ReMoB2 (Amm2)

This crystal was modelled from WCrB2 (Amm2) by replacing W by Re, then replacing Cr by Mo.

Method
The geometry is from r2SCAN (our DFT code, 500 eV cutoff) under symmetry constraints. Single-point runs followed with RPA@r2SCAN (VASP). Values from the hybrid HSE06 (our DFT code) and PBEsol (our DFT code) follow a separate relaxation.

Computing times, on virtual CPUs of a shared AMD EPYC server
Method | k-points | One run
r2SCAN (our DFT code) | 13×14×14 | 87 s on 1 CPU
r2SCAN (VASP) | 13×14×14 | not given
PBEsol (our DFT code) | 13×14×14 | 50 s on 1 CPU
r2SCAN+rVV10 (our DFT code) | 13×14×14 | 39 s on 1 CPU
HSE06 (our DFT code) | 11×11×11 | 43 s on 4 CPUs
HSEsol (our DFT code) | 11×11×11 | 41 s on 4 CPUs
RPA@r2SCAN (VASP) | n/a | not given
One run is the wall time to compute the 4-atom cell from scratch, at fixed geometry with those k-points, plus any analysis of its bands, orbitals and charges, which differs between methods. The RPA's time for a cell covers about twenty starts of its program, on the primitive cell and several k-meshes, which count as one run.

The RPA's numerical error is about 5 meV per atom in a crystal with a clear gap and 15 in one without, or at times three times that, so it doesn't resolve smaller differences. The Fermi velocity is from interpolated bands, which at times puts it 10 to 20% too low. HSE06 tends to make a metal's bands too wide and its moments too large, so a GGA is often nearer to measurement. The density of states is a broadened average over interpolated bands, and can be 20% or more from the value at the Fermi level itself.

Structure
Orthorhombic, Amm2 (No. 38), with a = 3.048 Å, b = 3.099 Å, c = 8.574 Å
B 2a (0, 0, 0.290), 2b (1/2, 0, 0.413)
Mo 2b (1/2, 0, 0.710)
Re 2a (0, 0, 0.992)

Stability
At 0 K, r2SCAN finds no imaginary vibration at the zone centre.

Properties
Property | r2SCAN | HSE06 | PBEsol | RPA@r2SCAN
Formation energy (eV/atom) | −0.315 | −0.339 | −0.352 | −0.284
Volume per atom (Å³) | 10.12 | 10.00 | 10.02 | n/a
Bulk modulus (GPa) | n/a | 358 | 349 | n/a
Density of states at E_F (states/eV per atom) | 0.42 | 0.35 | 0.44 | n/a
Shear modulus (GPa) | n/a | 176 | 168 | n/a
Debye temperature from elasticity (K) | n/a | 575 | 563 | n/a
Highest phonon at Γ (cm⁻¹) | 716 | 721 | 712 | n/a
Mean Fermi velocity (10⁵ m/s) | 6.3 | 7.5 | 6.1 | n/a

It has no band gap in r2SCAN, and the states at the Fermi level are mainly Mo d and Re d. It has none in HSE06 or HSEsol either.